Crystal record: Ga4Si2TeSe (I-4)

This crystal was built from Ga2SiTe (I-42d) by replacing 50% of the Te by Se in an ordered pattern.

How was it computed?
HSE06: hybrid DFT (VASP), gave the structure
r2SCAN: meta-GGA DFT (VASP), relaxed for itself
PET-OMAD-S: machine-learned potential, relaxed for itself

Computing times, on virtual CPUs of a shared AMD EPYC server
Method | k-points | One run
HSE06 (VASP) | 2×2×2 | not given
r2SCAN (VASP) | 6×6×6 | not given
GLLB-SC (GPAW) | 6×6×6 | 2.8 min on 2 CPUs
MS-PBEl (VASP) | 6×6×6 | not given
PET-OMAD-S | n/a | under 1 s on 1 CPU
One run is the wall time to compute the 8-atom cell from scratch, at fixed geometry with those k-points, plus any analysis of its bands, orbitals and charges, which differs between methods. Semilocal runs correct the energies, forces and stresses of HSE06 (VASP) for a coarse k-mesh, and a single run's time leaves them out.

Spin-orbit coupling is left out of the properties listed below, though the crystal holds Te. The HSE06 k-mesh is coarse, which can put its gap about 0.1 eV off.

Where are the atoms?
data_Ga4Si2TeSe
_symmetry_space_group_name_H-M 'I-4'
_symmetry_Int_Tables_number 82
_cell_length_a 5.804
_cell_length_b 5.804
_cell_length_c 11.668
_cell_angle_alpha 90
_cell_angle_beta 90
_cell_angle_gamma 90
loop_
_atom_site_label
_atom_site_fract_x
_atom_site_fract_y
_atom_site_fract_z
Si1 0 0.5 0.25
Si2 0 0 0
Ga1 0.2605 0.2876 0.3712
Se1 0.5 0 0.25
Te1 0 0 0.5

What does the calculation predict?
Property | HSE06 | r2SCAN | PET-OMAD-S
Band gap (eV) | 1.33 | 0.93 | n/a
Formation energy (eV/atom) | −0.251 | −0.243 | −0.167
Volume per atom (Å³) | 24.56 | 24.44 | 24.12
Bulk modulus (GPa) | 59 | 60 | 57

In HSE06 the gap is indirect; the conduction edge is mainly Ga s and Ga p. Local-orbital LDA in the program GPAW disagrees on the band gap, giving 0.57 eV. AM05 in the program Quantum ESPRESSO disagrees on the band gap, giving 0.59 eV.

What is known of its stability?
At 0 K, PBEsol in the program GPAW finds no imaginary vibration at the zone centre. Its HSE06 energy of mixing from Ga2SiTe and Ga2SiSe in the I-42d structure is +9 meV/atom.